Computed properties of CoCu4In7 (Cmm2)

This crystal was derived from CoCu4Al7 (Cmm2; itself made from Al2Cu by substitution) by replacing Al by In.

The geometry is from r2SCAN (VASP, 500 eV cutoff) under symmetry constraints. Values from PBEsol (GPAW) and the machine-learned potential MACE-MPA-0 follow a separate relaxation.

Computing times, on virtual CPUs of a shared Intel Xeon server
Method | k-points | One run
r2SCAN (VASP) | 8×8×4 | not given
PBEsol (GPAW) | 8×8×4 | 7.8 min on 8 CPUs
MACE-MPA-0 | n/a | under 1 s on 1 CPU
One run is the wall time to compute the 12-atom cell from scratch, at fixed geometry with those k-points, plus any analysis of its bands, orbitals and charges, which differs between methods.

An atom moved by 0.9 Å as the cell relaxed, so its bonds may not be those that it was built with. r2SCAN tends to overstate a metal's moments. The density of states is a broadened average over interpolated bands, and can be 20% or more from the value at the Fermi level itself. The spins were started parallel, and another order may lie lower.

The crystal is orthorhombic (Cmm2). Its primitive cell in POSCAR format:
CoCu4In7
1.0
2.5763 -4.8057 0
2.5763 4.8057 0
0 0 9.2214
In Co Cu
7 1 4
Direct
0.6604 0.3396 0.7428
0 0 0.54
0 0 0.9068
0.3396 0.6604 0.7428
0.1621 0.8379 0.245
0.5 0.5 0.0992
0.8379 0.1621 0.245
0.5 0.5 0.5143
0.5 0 0.9906
0 0.5 0.9906
0 0.5 0.4913
0.5 0 0.4913

Property | r2SCAN | PBEsol | MACE-MPA-0
Formation energy (eV/atom) | 0.084 | 0.075 | 0.086
Spin moment per atom (μB) | 0.12 | 0.09 | n/a
Volume per atom (Å³) | 19.03 | 18.13 | 19.22
Bulk modulus (GPa) | n/a | n/a | 61
Density of states within 0.4 eV of E_F (states/eV per atom) | 0.44 | 0.53 | n/a

It has no band gap in r2SCAN.

At 0 K, MACE-MPA-0 finds no imaginary vibration in a supercell of 48 atoms. In r2SCAN it is unstable against its elements.